Relaxed structures: SiO2

The amount of Al in SiO2 was varied, by putting it in place of one Si atom in cells of 24 and 12 atoms. In each cell the atoms and the lattice relaxed.

Al substituting for Si in SiO2 (P42/mnm), 12.5% Al, relaxed in PBE (Quantum ESPRESSO):
{"group": "Immm", "cell": {"a": 5.993, "b": 6.053, "c": 10.849}, "sites": [["Al", "2d", 0, 0.5, 0], ["O", "4g", 0, 0.1886, 0], ["O", "4h", 0, 0.1921, 0.5], ["O", "8l", 0, 0.1938, 0.2477], ["O", "8m", 0.1919, 0.5, 0.3757], ["O", "8m", 0.2008, 0.5, 0.1319], ["Si", "2b", 0, 0.5, 0.5], ["Si", "4i", 0, 0, 0.1226], ["Si", "4i", 0, 0, 0.3727], ["Si", "4j", 0, 0.5, 0.2493]]}
